Trigonal Zr2Nb2CN from first principles

Zr2Nb2CN was modelled from Ta2Nb2CN (P3m1; itself made from Ta2N by substitution) by replacing Ta by Zr.

The geometry is from r2SCAN (VASP, 520 eV cutoff) under symmetry constraints. Single-point runs followed with the hybrid HSE06 (VASP). Values from PBEsol (GPAW) follow a separate relaxation.

Computing times, on virtual CPUs of a shared Intel Xeon server
Method | k-points | One run
r2SCAN (VASP) | 15×15×4 | not given
r2SCAN (GPAW) | 15×15×4 | 6.8 min on 8 CPUs
PBEsol (GPAW) | 15×15×4 | 4 min on 4 CPUs
r2SCAN+rVV10 (VASP) | 15×15×4 | not given
MS1 (VASP) | 15×15×4 | not given
HSE06 (VASP) | 12×12×4 | not given
RPA@r2SCAN (VASP) | n/a | not given
One run is the wall time to compute the 6-atom cell from scratch, at fixed geometry with those k-points, plus any analysis of its bands, orbitals and charges, which differs between methods. HSE06 (VASP) takes its exact exchange from every second k-point along each axis. The RPA's time for a cell covers about twenty starts of its program, on the primitive cell and several k-meshes, which count as one run.

The formation energy's elemental references include diamond-cubic C. HSE06 tends to make a metal's bands too wide and its moments too large, so a GGA is often nearer to measurement. The density of states is a broadened average over interpolated bands, and can be 20% or more from the value at the Fermi level itself.

data_Zr2Nb2CN
_symmetry_space_group_name_H-M 'P3m1'
_symmetry_Int_Tables_number 156
_cell_length_a 3.199
_cell_length_b 3.199
_cell_length_c 10.29
_cell_angle_alpha 90
_cell_angle_beta 90
_cell_angle_gamma 120
loop_
_atom_site_label
_atom_site_fract_x
_atom_site_fract_y
_atom_site_fract_z
C1 0 0 0.4841
N1 0 0 0.0139
Nb1 0.6667 0.3333 0.3686
Nb2 0.3333 0.6667 0.1288
Zr1 0.6667 0.3333 0.8859
Zr2 0.3333 0.6667 0.6187

Method | Formation energy (eV/atom) | Volume per atom (Å³) | Density of states at E_F (states/eV per atom)
r2SCAN | −0.910 | 15.20 | 0.63
HSE06 | n/a | n/a | 0.46
PBEsol | −0.872 | 14.79 | 0.67

It has no band gap in r2SCAN, and the states at the Fermi level are mainly Zr d and Nb d. It has none in HSE06 either.

At 0 K, the machine-learned potential PET-OMAD-S finds no imaginary vibration in a supercell of 24 atoms. The RPA's numerical error is about 5 meV per atom in a crystal with a clear gap and 15 in one without, or at times three times that, so it doesn't resolve smaller differences. In RPA@r2SCAN (VASP), at the r2SCAN geometry, this crystal's formation energy from the elements is −0.833 eV/atom.